Relaxed structures: Zr2Ta2WC5

One point defect at a time was put into Zr2Ta2WC5: C vacancy (site 3 of 5); Zr vacancy (site 1 of 2); Zr vacancy (site 2 of 2). The perfect cell has 30 atoms. Its lattice was held, and the atoms relaxed.

Zr2Ta2WC5 (Cm), relaxed in r2SCAN+rVV10:
{"group": "Cm", "cell": {"a": 5.539, "b": 3.198, "c": 13.184, "beta": 98.05}, "sites": [["C", "2a", 0.1006, 0.5, 0.8019], ["C", "2a", 0.1961, 0, 0.5882], ["C", "2a", 0.3012, 0.5, 0.4035], ["C", "2a", 0.4037, 0, 0.2112], ["C", "2a", 0.4984, 0.5, 0.9953], ["Ta", "2a", 0.1024, 0, 0.3078], ["Ta", "2a", 0.2998, 0, 0.8997], ["W", "2a", 0.4988, 0, 0.4956], ["Zr", "2a", 0.2006, 0.5, 0.1016], ["Zr", "2a", 0.3983, 0.5, 0.6953]]}

A neutral C vacancy (site 3 of 5) in Zr2Ta2WC5 (Cm), 30-atom cell, relaxed in r2SCAN:
29
Lattice="-4.8034 2.7733 0 0 5.5465 0 1.6011 -0.9244 -13.0833" pbc="T T T"
C -3.203 1.849 -12.997
C -0.002 1.847 -12.998
C -1.6 4.625 -12.998
Ta 0.121 -0.07 -11.797
Ta -1.604 2.917 -11.798
Ta -3.328 5.477 -11.798
C -3.201 3.698 -10.485
C 0 3.696 -10.485
Zr -3.271 1.889 -9.051
Zr 0.07 1.889 -9.059
Zr -1.601 4.541 -9.059
C 0.001 -0.001 -7.716
C -1.6 2.769 -7.713
C -3.199 5.548 -7.713
W -1.582 0.913 -6.566
W -3.196 3.71 -6.478
W -0.008 3.686 -6.478
C -3.187 1.84 -5.288
C -0.016 1.841 -5.281
C -1.602 4.64 -5.281
Ta 0.003 -0.001 -4.017
Ta -1.614 2.765 -4.01
Ta -3.202 5.561 -4.01
C -1.605 0.927 -2.766
C -3.202 3.695 -2.77
C 0.002 3.699 -2.77
Zr -0.001 1.85 -1.366
Zr -1.603 4.622 -1.366
Zr -3.203 1.849 -1.271

A neutral C vacancy (site 3 of 5) in Zr2Ta2WC5 (Cm), 30-atom cell, relaxed in PBEsol:
29
Lattice="-4.7728 2.7556 0 0 5.5113 0 1.591 -0.9185 -13.0029" pbc="T T T"
C -3.181 1.837 -12.919
C -0.003 1.834 -12.919
C -1.59 4.597 -12.919
Ta 0.113 -0.065 -11.724
Ta -1.593 2.89 -11.724
Ta -3.299 5.445 -11.724
C -3.181 3.674 -10.419
C 0 3.673 -10.419
Zr -3.246 1.874 -9
Zr 0.066 1.875 -9.004
Zr -1.591 4.517 -9.004
C 0.004 -0.002 -7.67
C -1.591 2.755 -7.67
C -3.181 5.511 -7.67
W -1.58 0.912 -6.524
W -3.177 3.682 -6.449
W -0.004 3.666 -6.449
C -3.167 1.828 -5.258
C -0.015 1.829 -5.253
C -1.591 4.61 -5.253
Ta 0.003 -0.002 -3.982
Ta -1.599 2.751 -3.977
Ta -3.182 5.521 -3.977
C -1.595 0.921 -2.742
C -3.182 3.671 -2.745
C 0.003 3.676 -2.745
Zr -0.001 1.839 -1.354
Zr -1.593 4.593 -1.354
Zr -3.183 1.838 -1.273

A neutral C vacancy (site 3 of 5) in Zr2Ta2WC5 (Cm), 30-atom cell, relaxed in r2SCAN+rVV10:
29
Lattice="-4.7973 2.7697 0 0 5.5394 0 1.5991 -0.9232 -13.054" pbc="T T T"
C -3.199 1.847 -12.968
C -0.002 1.845 -12.969
C -1.598 4.619 -12.969
Ta 0.117 -0.067 -11.769
Ta -1.602 2.909 -11.77
Ta -3.32 5.472 -11.77
C -3.197 3.693 -10.46
C 0 3.692 -10.46
Zr -3.264 1.884 -9.032
Zr 0.067 1.885 -9.04
Zr -1.599 4.539 -9.04
C 0.002 -0.001 -7.699
C -1.598 2.767 -7.697
C -3.196 5.54 -7.697
W -1.58 0.912 -6.547
W -3.193 3.705 -6.465
W -0.008 3.682 -6.465
C -3.182 1.837 -5.276
C -0.017 1.838 -5.269
C -1.6 4.635 -5.269
Ta 0.003 -0.002 -4.008
Ta -1.611 2.762 -4.002
Ta -3.198 5.554 -4.002
C -1.603 0.926 -2.759
C -3.198 3.69 -2.763
C 0.002 3.694 -2.763
Zr -0.001 1.848 -1.361
Zr -1.601 4.617 -1.361
Zr -3.199 1.847 -1.27

A neutral Zr vacancy (site 1 of 2) in Zr2Ta2WC5 (Cm), 30-atom cell, relaxed in r2SCAN:
29
Lattice="-4.8034 2.7733 0 0 5.5465 0 1.6011 -0.9244 -13.0833" pbc="T T T"
C 0 1.85 -13.024
C -1.6 4.621 -13.015
C -3.203 7.394 -13.024
Ta -1.604 2.809 -11.711
Ta -3.174 5.53 -11.712
Ta -0.032 5.531 -11.711
C -1.602 0.978 -10.551
C -3.249 3.671 -10.551
C 0.047 3.671 -10.548
Zr -0.001 1.85 -9.084
Zr -3.204 7.395 -9.084
C 0.036 0.022 -7.67
C -1.602 2.731 -7.67
C -3.24 5.568 -7.673
W -3.022 3.804 -6.568
W -0.183 3.803 -6.569
W -1.603 6.261 -6.568
C -3.202 1.849 -5.273
C 0 1.848 -5.273
C -1.6 4.621 -5.211
Ta -1.597 2.787 -4.017
Ta -3.186 5.537 -4.015
Ta -0.01 5.536 -4.017
C -1.603 0.93 -2.757
C -3.208 3.696 -2.757
C 0.009 3.693 -2.756
Zr -0.005 1.845 -1.326
Zr -3.202 1.855 -1.326
Zr -1.595 4.619 -1.313

A neutral Zr vacancy (site 1 of 2) in Zr2Ta2WC5 (Cm), 30-atom cell, relaxed in PBEsol:
29
Lattice="-4.7728 2.7556 0 0 5.5113 0 1.591 -0.9185 -13.0029" pbc="T T T"
C 0 1.838 -12.941
C -1.589 4.592 -12.936
C -3.182 7.348 -12.941
Ta -1.593 2.788 -11.644
Ta -3.155 5.496 -11.645
Ta -0.029 5.496 -11.644
C -1.591 0.961 -10.473
C -3.218 3.653 -10.473
C 0.036 3.653 -10.47
Zr 0 1.838 -9.034
Zr -3.182 7.348 -9.034
C 0.029 0.017 -7.632
C -1.591 2.723 -7.632
C -3.211 5.528 -7.634
W -3.027 3.765 -6.519
W -0.156 3.764 -6.519
W -1.592 6.25 -6.519
C -3.181 1.838 -5.256
C 0 1.836 -5.256
C -1.59 4.592 -5.192
Ta -1.589 2.774 -3.988
Ta -3.164 5.501 -3.987
Ta -0.014 5.5 -3.988
C -1.593 0.925 -2.735
C -3.188 3.673 -2.735
C 0.009 3.669 -2.734
Zr -3.182 1.843 -1.32
Zr -0.005 1.834 -1.32
Zr -1.586 4.59 -1.307

A neutral Zr vacancy (site 1 of 2) in Zr2Ta2WC5 (Cm), 30-atom cell, relaxed in r2SCAN+rVV10:
29
Lattice="-4.7973 2.7697 0 0 5.5394 0 1.5991 -0.9232 -13.054" pbc="T T T"
C 0 1.848 -12.994
C -1.598 4.615 -12.986
C -3.199 7.385 -12.994
Ta -1.602 2.805 -11.684
Ta -3.17 5.523 -11.685
Ta -0.032 5.524 -11.684
C -1.6 0.974 -10.524
C -3.242 3.668 -10.524
C 0.044 3.668 -10.521
Zr -0.001 1.848 -9.063
Zr -3.199 7.386 -9.063
C 0.034 0.021 -7.656
C -1.6 2.73 -7.656
C -3.233 5.56 -7.659
W -3.02 3.798 -6.553
W -0.18 3.797 -6.553
W -1.601 6.256 -6.553
C -3.198 1.847 -5.264
C 0 1.846 -5.264
C -1.598 4.616 -5.2
Ta -1.595 2.784 -4.009
Ta -3.182 5.53 -4.007
Ta -0.011 5.529 -4.009
C -1.601 0.929 -2.751
C -3.204 3.692 -2.751
C 0.009 3.688 -2.75
Zr -0.005 1.843 -1.324
Zr -3.198 1.853 -1.324
Zr -1.593 4.613 -1.31

A neutral Zr vacancy (site 2 of 2) in Zr2Ta2WC5 (Cm), 30-atom cell, relaxed in r2SCAN:
29
Lattice="-4.8034 2.7733 0 0 5.5465 0 1.6011 -0.9244 -13.0833" pbc="T T T"
C 0.001 1.801 -12.975
C -3.16 1.872 -12.975
C -1.643 4.646 -12.983
Ta -1.566 2.788 -11.814
Ta 0.005 5.508 -11.814
Ta -3.235 5.565 -11.813
C -1.601 0.927 -10.493
C -3.204 3.696 -10.493
C -0.002 3.699 -10.502
Zr -1.609 4.627 -9.176
Zr -0.002 1.843 -9.101
Zr -3.198 1.853 -9.101
C -1.6 2.778 -7.7
C -3.204 5.548 -7.703
C -0.003 5.544 -7.7
W -3.097 3.765 -6.5
W -0.106 3.759 -6.498
W -1.607 6.346 -6.5
C -3.202 1.848 -5.31
C 0 1.849 -5.31
C -1.601 4.622 -5.209
Ta -1.599 2.837 -3.939
Ta -3.145 5.513 -3.938
Ta -0.054 5.513 -3.939
C -1.6 0.982 -2.802
C -3.252 3.668 -2.802
C 0.05 3.669 -2.802
Zr 0.003 1.849 -1.325
Zr -3.201 7.393 -1.325

A neutral Zr vacancy (site 2 of 2) in Zr2Ta2WC5 (Cm), 30-atom cell, relaxed in PBEsol:
29
Lattice="-4.7728 2.7556 0 0 5.5113 0 1.591 -0.9185 -13.0029" pbc="T T T"
C 0.001 1.799 -12.908
C -3.149 1.856 -12.908
C -1.623 4.611 -12.911
Ta -1.559 2.771 -11.736
Ta -3.211 5.528 -11.735
Ta 0.002 5.476 -11.736
C -1.59 0.92 -10.432
C -3.183 3.673 -10.432
C -0.001 3.674 -10.437
Zr -3.177 1.84 -9.05
Zr -0.001 1.832 -9.05
Zr -1.596 4.596 -9.089
C 0.006 0 -7.652
C -1.588 2.751 -7.652
C -3.191 5.516 -7.652
W -3.108 3.717 -6.465
W -0.072 3.716 -6.462
W -1.591 6.345 -6.465
C -3.182 1.837 -5.273
C 0 1.837 -5.273
C -1.591 4.593 -5.2
Ta -1.592 2.816 -3.918
Ta -3.131 5.482 -3.918
Ta -0.052 5.482 -3.918
C -1.592 0.964 -2.773
C -3.222 3.652 -2.773
C 0.039 3.652 -2.772
Zr -3.182 1.837 -1.318
Zr 0.001 1.837 -1.318

A neutral Zr vacancy (site 2 of 2) in Zr2Ta2WC5 (Cm), 30-atom cell, relaxed in r2SCAN+rVV10:
29
Lattice="-4.7973 2.7697 0 0 5.5394 0 1.5991 -0.9232 -13.054" pbc="T T T"
C -1.638 4.639 -12.956
C 0.001 1.801 -12.949
C -3.159 1.868 -12.949
Ta -1.564 2.785 -11.788
Ta 0.004 5.502 -11.788
Ta -3.23 5.558 -11.787
C -1.599 0.925 -10.47
C -3.2 3.692 -10.47
C -0.002 3.694 -10.478
Zr -1.607 4.621 -9.151
Zr -0.002 1.841 -9.082
Zr -3.194 1.851 -9.082
C -1.598 2.773 -7.683
C -3.202 5.541 -7.686
C -0.002 5.537 -7.683
W -3.098 3.758 -6.485
W -0.101 3.751 -6.484
W -1.605 6.343 -6.485
C -3.198 1.846 -5.297
C 0 1.847 -5.297
C -1.599 4.616 -5.2
Ta -1.597 2.833 -3.93
Ta -3.142 5.507 -3.929
Ta -0.054 5.506 -3.93
C -1.598 0.978 -2.793
C -3.245 3.665 -2.793
C 0.048 3.665 -2.793
Zr 0.003 1.846 -1.323
Zr -3.197 7.384 -1.323
